Relaxed structures: CoCuAl

The amount of Pt in CoCuAl was varied, by putting it in place of one Cu atom in cells of 27 and 12 atoms. In each cell the atoms and the lattice relaxed.

Pt substituting for Cu in CoCuAl (P3m1), 11.1% Pt, spin-polarized, relaxed in PBEsol (VASP):
{"group": "R3m", "cell": {"a": 7.917, "c": 18.032}, "sites": [["Al", "9b", 0.2215, 0.1108, 0.7813], ["Al", "9b", 0.2219, 0.4439, 0.1146], ["Al", "9b", 0.2221, 0.4442, 0.782], ["Co", "9b", 0.1091, 0.5546, 0.8864], ["Co", "9b", 0.1095, 0.2191, 0.8869], ["Co", "9b", 0.1108, 0.2217, 0.5525], ["Cu", "3a", 0, 0, 0.6648], ["Cu", "3a", 0, 0, 0.9993], ["Cu", "18c", 0.0006, 0.3388, 0.3315], ["Pt", "3a", 0, 0, 0.3362]]}

Pt substituting for Cu in CoCuAl (P3m1), 25% Pt, spin-polarized, relaxed in PBEsol (VASP):
{"group": "P3m1", "cell": {"a": 5.304, "c": 6.023}, "sites": [["Al", "1c", "2/3", "1/3", 0.3449], ["Al", "3d", 0.1668, 0.3337, 0.3462], ["Co", "1b", "1/3", "2/3", 0.6587], ["Co", "3d", 0.3337, 0.1669, 0.6569], ["Cu", "3d", 0.5006, 0.0012, 0.9925], ["Pt", "1a", 0, 0, 0.0098]]}

Pt substituting for Cu in CoCuAl (P3m1), 25% Pt, spin-polarized, relaxed in r2SCAN (VASP) (doubtful):
{"group": "P3m1", "cell": {"a": 5.33, "c": 6.124}, "sites": [["Al", "1c", "2/3", "1/3", 0.3411], ["Al", "3d", 0.167, 0.334, 0.3421], ["Co", "1b", "1/3", "2/3", 0.6604], ["Co", "3d", 0.3349, 0.1675, 0.6585], ["Cu", "3d", 0.5007, 0.0013, 0.9946], ["Pt", "1a", 0, 0, 0.013]]}
